Ta2Nb3C5 (Amm2)

Ta2Nb3C5 was modelled from Ta2Nb3N5 (Amm2; itself made from NbN by substitution) by replacing N by C.

We optimised the atoms and lattice with plane-wave PBE in Quantum ESPRESSO, keeping the symmetry. For comparison we relaxed it with the machine-learned potential PET-OMAD-S.

Computing times, on virtual CPUs of a shared server
Method | k-points | One run
PBE (Quantum ESPRESSO) | 12×7×7 | 3.4 min on 8 CPUs
r2SCAN (VASP) | 12×7×7 | not given
PET-OMAD-S | n/a | under 1 s on 1 CPU
One run is the wall time to compute the 10-atom cell from scratch, at fixed geometry with those k-points, plus any analysis of its bands, orbitals and charges, which differs between methods.

The density of states is a broadened average over interpolated bands, and can be 20% or more from the value at the Fermi level itself. The formation energy's elemental references include diamond-cubic C.

The crystal is orthorhombic (Amm2). Its primitive cell in JSON:
{"lattice_angstrom": [[2.8751, 0.0, 0.0], [0.0, 7.6375, 2.6445], [0.0, -7.6375, 2.6445]], "species": ["C", "C", "C", "C", "C", "Nb", "Nb", "Nb", "Ta", "Ta"], "fractional": [[0.0, 0.8644, 0.6648], [0.0, 0.6648, 0.8644], [0.0, 0.467, 0.0683], [0.0, 0.2692, 0.2692], [0.0, 0.0683, 0.467], [0.5, 0.9337, 0.9337], [0.5, 0.7328, 0.1329], [0.5, 0.1329, 0.7328], [0.5, 0.5335, 0.3333], [0.5, 0.3333, 0.5335]]}

Method | Formation energy (eV/atom) | Volume per atom (Å³) | Bulk modulus (GPa) | Density of states at E_F (states/eV per atom)
PBE | −0.214 | 11.61 | n/a | 0.83
PET-OMAD-S | −0.255 | 11.32 | 262 | n/a

It has no band gap in PBE, and the states at the Fermi level are mainly Nb d and Ta d.

At 0 K, PET-OMAD-S finds no imaginary vibration in a supercell of 40 atoms.